Relaxed structures: MnCo2Al4

In MnCo2Al4, one Mn atom in 6 was replaced by Fe or Hf. All runs used one cell of 42 atoms, in which the atoms and the lattice relaxed.

MnCo2Al4 (R-3m), spin-polarized, relaxed in r2SCAN:
{"group": "R-3m", "cell": {"a": 4.073, "c": 19.343}, "sites": [["Al", "6c", 0, 0, 0.1326], ["Al", "6c", 0, 0, 0.3897], ["Co", "6c", 0, 0, 0.2584], ["Mn", "3a", 0, 0, 0]]}

MnCo2Al4 (started in R-3m), spin-polarized, relaxed in HSE06:
{"group": "C2/m", "cell": {"a": 7.082, "b": 4.09, "c": 6.856, "beta": 110.13}, "sites": [["Al", "4i", 0.1072, 0.5, 0.8215], ["Al", "4i", 0.1338, 0, 0.4011], ["Co", "4i", 0.2412, 0.5, 0.2236], ["Mn", "2a", 0, 0, 0]]}

Fe substituting for Mn in MnCo2Al4 (R-3m), 1 in 6, spin-polarized, relaxed in r2SCAN:
{"group": "C2/m", "cell": {"a": 7.049, "b": 12.208, "c": 13.101, "beta": 100.33}, "sites": [["Al", "4i", 0.0661, 0, 0.1985], ["Al", "4i", 0.0667, 0.5, 0.6989], ["Al", "4i", 0.1938, 0.5, 0.0842], ["Al", "4i", 0.1951, 0, 0.5846], ["Al", "8j", 0.0661, 0.1665, 0.699], ["Al", "8j", 0.0663, 0.3334, 0.1987], ["Al", "8j", 0.1947, 0.3332, 0.5843], ["Al", "8j", 0.1953, 0.1671, 0.0843], ["Co", "4i", 0.1292, 0, 0.3873], ["Co", "4i", 0.1311, 0.5, 0.8882], ["Co", "8j", 0.1285, 0.1658, 0.8883], ["Co", "8j", 0.129, 0.3333, 0.3871], ["Fe", "2a", 0, 0, 0], ["Mn", "2d", 0, 0.5, 0.5], ["Mn", "4g", 0, 0.3333, 0], ["Mn", "4h", 0, 0.1665, 0.5]]}

Fe substituting for Mn in MnCo2Al4 (R-3m), 1 in 6, spin-polarized, relaxed in PBEsol:
{"group": "C2/m", "cell": {"a": 7.011, "b": 12.143, "c": 13.027, "beta": 100.33}, "sites": [["Al", "4i", 0.0652, 0, 0.1948], ["Al", "4i", 0.0654, 0.5, 0.6977], ["Al", "4i", 0.1932, 0, 0.5807], ["Al", "4i", 0.201, 0.5, 0.0793], ["Al", "8j", 0.0657, 0.3332, 0.1975], ["Al", "8j", 0.0662, 0.1663, 0.6977], ["Al", "8j", 0.1891, 0.1628, 0.0791], ["Al", "8j", 0.1943, 0.3335, 0.5822], ["Co", "4i", 0.1226, 0.5, 0.8868], ["Co", "4i", 0.1286, 0, 0.3859], ["Co", "8j", 0.1293, 0.3333, 0.3878], ["Co", "8j", 0.1321, 0.1698, 0.8867], ["Fe", "2a", 0, 0, 0], ["Mn", "2d", 0, 0.5, 0.5], ["Mn", "4g", 0, 0.3334, 0], ["Mn", "4h", 0, 0.1672, 0.5]]}

Hf substituting for Mn in MnCo2Al4 (R-3m), 1 in 6, spin-polarized, relaxed in r2SCAN:
{"group": "C2/m", "cell": {"a": 7.098, "b": 12.294, "c": 13.201, "beta": 100.32}, "sites": [["Al", "4i", 0.0644, 0.5, 0.6972], ["Al", "4i", 0.0681, 0, 0.2075], ["Al", "4i", 0.1848, 0.5, 0.0906], ["Al", "4i", 0.1954, 0, 0.5857], ["Al", "8j", 0.0666, 0.1687, 0.6973], ["Al", "8j", 0.0673, 0.3338, 0.2006], ["Al", "8j", 0.1944, 0.3333, 0.5832], ["Al", "8j", 0.2032, 0.1725, 0.0916], ["Co", "4i", 0.1299, 0, 0.3905], ["Co", "4i", 0.134, 0.5, 0.886], ["Co", "8j", 0.1262, 0.1641, 0.8862], ["Co", "8j", 0.1293, 0.3334, 0.3878], ["Hf", "2a", 0, 0, 0], ["Mn", "2d", 0, 0.5, 0.5], ["Mn", "4g", 0, 0.3329, 0], ["Mn", "4h", 0, 0.1662, 0.5]]}

Hf substituting for Mn in MnCo2Al4 (R-3m), 1 in 6, spin-polarized, relaxed in PBEsol:
{"group": "C2/m", "cell": {"a": 7.066, "b": 12.237, "c": 13.124, "beta": 100.32}, "sites": [["Al", "4i", 0.0646, 0.5, 0.6961], ["Al", "4i", 0.0678, 0, 0.2076], ["Al", "4i", 0.1806, 0.5, 0.0872], ["Al", "4i", 0.1951, 0, 0.5838], ["Al", "8j", 0.066, 0.1687, 0.6962], ["Al", "8j", 0.0668, 0.3339, 0.199], ["Al", "8j", 0.1933, 0.3332, 0.5802], ["Al", "8j", 0.2035, 0.1739, 0.0883], ["Co", "4i", 0.1302, 0, 0.3912], ["Co", "4i", 0.1364, 0.5, 0.8862], ["Co", "8j", 0.1251, 0.1629, 0.8865], ["Co", "8j", 0.129, 0.3333, 0.3871], ["Hf", "2a", 0, 0, 0], ["Mn", "2d", 0, 0.5, 0.5], ["Mn", "4g", 0, 0.3328, 0], ["Mn", "4h", 0, 0.1658, 0.5]]}
